Trigonal Hf3Ta3Sn2 from first principles

Hf3Ta3Sn2 was derived from Nb3Sn (Pm-3n) by replacing Nb by Hf, then replacing 50% of the Hf by Ta in an ordered pattern.

r2SCAN: meta-GGA DFT (our DFT code), gave the structure
HSE06: hybrid DFT (our DFT code), relaxed for itself
PBEsol: plane-wave DFT (our DFT code), relaxed for itself
PET-OMat-S: machine-learned potential, relaxed for itself

Computing times, on virtual CPUs of a shared AMD EPYC server
Method | k-points | One run
r2SCAN (our DFT code) | 7×7×7 | 1.7 min on 1 CPU
r2SCAN (VASP) | 7×7×7 | not given
PBEsol (our DFT code) | 7×7×7 | 63 s on 1 CPU
r2SCAN+D3(BJ)+SOC (our DFT code) | 7×7×7 | 2.2 min on 2 CPUs
mBEEF (VASP) | 7×7×7 | not given
HSEsol (our DFT code) | 6×6×6 | 83 s on 6 CPUs
HSE06 (our DFT code) | 6×6×6 | 78 s on 6 CPUs
PET-OMat-S | n/a | under 1 s on 1 CPU
One run is the wall time to compute the 8-atom cell from scratch, at fixed geometry with those k-points, plus any analysis of its bands, orbitals and charges, which differs between methods.

HSE06 tends to make a metal's bands too wide and its moments too large, so a GGA is often nearer to measurement. The density of states is a broadened average over interpolated bands, and can be 20% or more from the value at the Fermi level itself.

Property | r2SCAN | HSE06 | PBEsol | PET-OMat-S
Formation energy (eV/atom) | −0.108 | −0.117 | −0.127 | −0.095
Volume per atom (Å³) | 20.07 | 20.25 | 19.60 | 20.28
Bulk modulus (GPa) | n/a | n/a | 140 | 118
Density of states within 0.4 eV of E_F (states/eV per atom) | 1.03 | 0.74 | 1.11 | n/a
Shear modulus (GPa) | n/a | n/a | 25 | 31
Debye temperature from elasticity (K) | n/a | n/a | 168 | 187

It has no band gap in r2SCAN, and the states at the Fermi level are mainly Hf d and Ta d. It has none in HSEsol or HSE06 either.

At 0 K, r2SCAN finds no imaginary vibration at the zone centre.

The crystal is trigonal (R32). Its primitive cell in POSCAR format:
Hf3Ta3Sn2
1.0
5.4369 -0.0912 -0.0912
-0.0912 5.4369 0.0912
-0.0912 0.0912 5.4369
Ta Hf Sn
3 3 2
Direct
0.25 0.9807 0.5193
0.4807 0.75 0.9807
0.0193 0.5193 0.75
0.75 0.9987 0.5013
0.4987 0.25 0.9987
0.0013 0.5013 0.25
0.9947 0.0053 0.0053
0.5053 0.4947 0.4947